Relaxed structures: Y3O

One point defect at a time was put into Y3O: O vacancy; Y vacancy; O interstitial. The perfect cell has 24 atoms. Its lattice was held, and the atoms relaxed.

Y3O (P6322), relaxed in r2SCAN:
{"group": "P6_322", "cell": {"a": 6.193, "c": 5.636}, "sites": [["O", "2c", "1/3", "2/3", 0.25], ["Y", "6g", 0, 0.3527, 0]]}

Y3O (P6322), relaxed in r2SCAN+SOC:
{"group": "P6_322", "cell": {"a": 6.191, "c": 5.638}, "sites": [["O", "2c", "1/3", "2/3", 0.25], ["Y", "6g", 0, 0.3527, 0]]}

A neutral O vacancy in Y3O (P6322), 24-atom cell, relaxed in r2SCAN:
{"group": "R32", "cell": {"a": 10.726, "c": 16.908}, "sites": [["O", "6c", 0, 0, 0.1673], ["O", "9d", 0, 0.3331, 0], ["Y", "18f", 0.0967, 0.2175, 0.2503], ["Y", "18f", 0.0983, 0.2131, 0.9156], ["Y", "18f", 0.1057, 0.5486, 0.2527]]}

A neutral O vacancy in Y3O (P6322), 24-atom cell, relaxed in PBEsol:
{"group": "R32", "cell": {"a": 10.555, "c": 16.665}, "sites": [["O", "6c", 0, 0, 0.3325], ["O", "9e", 0, 0.3333, 0.5], ["Y", "18f", 0.0974, 0.2175, 0.7508], ["Y", "18f", 0.099, 0.2142, 0.4159], ["Y", "18f", 0.1065, 0.5502, 0.7518]]}

A neutral O vacancy in Y3O (P6322), 24-atom cell, relaxed in r2SCAN+SOC:
{"group": "R32", "cell": {"a": 10.724, "c": 16.914}, "sites": [["O", "6c", 0, 0, 0.3327], ["O", "9e", 0, 0.3332, 0.5], ["Y", "18f", 0.0968, 0.2175, 0.7503], ["Y", "18f", 0.0984, 0.2132, 0.4156], ["Y", "18f", 0.1058, 0.5485, 0.7527]]}

A neutral Y vacancy in Y3O (P6322), 24-atom cell, relaxed in r2SCAN:
23
Lattice="6.1926 0 5.636 -3.0963 5.363 5.636 -3.0963 -5.363 5.636" pbc="T T T"
Y -1.074 -1.992 5.612
Y 2.153 0.006 5.65
Y -1.046 1.918 5.654
O -3.042 -1.925 6.982
O 3.062 -1.781 7.041
O 0.103 3.372 7.178
Y -1.972 3.505 8.399
Y -1.994 -3.488 8.504
Y 1.064 -1.836 8.489
Y 3.997 0.003 8.459
Y -2.28 0.023 8.563
Y 1.12 1.878 8.557
O -2.999 1.996 9.717
O -0.038 -3.573 9.869
O 3.187 1.907 9.898
Y 1.936 -3.517 11.192
Y -1.146 -1.897 11.304
Y 2.226 -0.019 11.308
Y -1.119 1.932 11.296
Y 1.964 3.525 11.277
Y 1.128 -1.915 14.001
Y -2.294 0.001 14.022
Y 1.085 1.878 14.013

A neutral Y vacancy in Y3O (P6322), 24-atom cell, relaxed in PBEsol:
23
Lattice="6.0941 0 5.5551 -3.0471 5.2777 5.5551 -3.0471 -5.2777 5.5551" pbc="T T T"
Y -1.049 -1.933 5.537
Y 2.107 0.002 5.556
Y -1.025 1.879 5.569
O -3.005 -1.858 6.9
O 3.014 -1.767 6.941
O 0.113 3.336 7.06
Y 3.937 0.001 8.338
Y -1.945 3.481 8.254
Y -1.975 -3.433 8.376
Y 1.054 -1.814 8.357
Y -2.213 0.016 8.409
Y 1.088 1.824 8.428
O -2.957 1.952 9.575
O -0.033 -3.512 9.73
O 3.112 1.849 9.763
Y 1.918 -3.469 11.059
Y -1.111 -1.852 11.133
Y 2.176 -0.014 11.146
Y -1.109 1.884 11.116
Y 1.93 3.467 11.124
Y 1.089 -1.87 13.821
Y -2.233 0 13.827
Y 1.074 1.83 13.853

A neutral Y vacancy in Y3O (P6322), 24-atom cell, relaxed in r2SCAN+SOC:
23
Lattice="6.1915 0 5.6381 -3.0957 5.362 5.6381 -3.0957 -5.362 5.6381" pbc="T T T"
Y -1.073 -1.992 5.614
Y 2.154 0.005 5.65
Y -1.045 1.919 5.657
O -3.042 -1.925 6.985
O 3.063 -1.78 7.043
O 0.101 3.371 7.18
Y -1.972 3.503 8.404
Y -1.996 -3.487 8.507
Y 1.064 -1.836 8.491
Y 3.997 0.003 8.462
Y -2.279 0.024 8.57
Y 1.119 1.878 8.56
O -3 1.994 9.722
O -0.038 -3.573 9.872
O 3.186 1.907 9.902
Y 1.936 -3.516 11.195
Y -1.145 -1.897 11.308
Y 2.226 -0.018 11.313
Y -1.118 1.931 11.3
Y 1.965 3.524 11.282
Y 1.127 -1.914 14.007
Y -2.294 0.002 14.024
Y 1.084 1.878 14.018

A neutral O interstitial in Y3O (P6322), 24-atom cell, relaxed in r2SCAN:
{"group": "R32", "cell": {"a": 10.726, "c": 16.908}, "sites": [["O", "3a", 0, 0, 0], ["O", "3b", 0, 0, 0.5], ["O", "6c", 0, 0, 0.3313], ["O", "9e", 0, 0.3303, 0.5], ["Y", "18f", 0.0968, 0.2162, 0.7499], ["Y", "18f", 0.0983, 0.2116, 0.419], ["Y", "18f", 0.0994, 0.2164, 0.0821]]}

A neutral O interstitial in Y3O (P6322), 24-atom cell, relaxed in PBEsol:
{"group": "R32", "cell": {"a": 10.555, "c": 16.665}, "sites": [["O", "3a", 0, 0, 0], ["O", "3b", 0, 0, 0.5], ["O", "6c", 0, 0, 0.1688], ["O", "9d", 0, 0.3304, 0], ["Y", "18f", 0.098, 0.2167, 0.25], ["Y", "18f", 0.0997, 0.2127, 0.9189], ["Y", "18f", 0.1005, 0.2167, 0.5825]]}

A neutral O interstitial in Y3O (P6322), 24-atom cell, relaxed in r2SCAN+SOC:
{"group": "R32", "cell": {"a": 10.724, "c": 16.914}, "sites": [["O", "3a", 0, 0, 0], ["O", "3b", 0, 0, 0.5], ["O", "6c", 0, 0, 0.1686], ["O", "9d", 0, 0.3303, 0], ["Y", "18f", 0.0968, 0.2162, 0.2499], ["Y", "18f", 0.0983, 0.2117, 0.919], ["Y", "18f", 0.0994, 0.2164, 0.5822]]}
